Relaxed structures: Ba2ZrTiO6

In Ba2ZrTiO6, one Ba atom in 8 was replaced by Rb or Pb. All runs used one cell of 40 atoms, in which the atoms and the lattice relaxed.

Rb substituting for Ba in Ba2ZrTiO6 (Fm-3m), 1 in 8, relaxed in PBE (VASP):
{"group": "P-43m", "cell": {"a": 8.263}, "sites": [["Ba", "1b", 0.5, 0.5, 0.5], ["Ba", "3c", 0, 0.5, 0.5], ["Ba", "3d", 0, 0, 0.5], ["O", "12i", 0.0085, 0.2539, 0.7461], ["O", "12i", 0.2505, 0.2505, 0.5057], ["Rb", "1a", 0, 0, 0], ["Ti", "4e", 0.2478, 0.2478, 0.7522], ["Zr", "4e", 0.2494, 0.2494, 0.2494]]}

Pb substituting for Ba in Ba2ZrTiO6 (Fm-3m), 1 in 8, relaxed in PBE (VASP):
{"group": "P-43m", "cell": {"a": 8.247}, "sites": [["Ba", "1b", 0.5, 0.5, 0.5], ["Ba", "3c", 0, 0.5, 0.5], ["Ba", "3d", 0, 0, 0.5], ["O", "12i", 0.0072, 0.2494, 0.7506], ["O", "12i", 0.2496, 0.2496, 0.5069], ["Pb", "1a", 0, 0, 0], ["Ti", "4e", 0.2501, 0.2501, 0.7499], ["Zr", "4e", 0.2484, 0.2484, 0.2484]]}
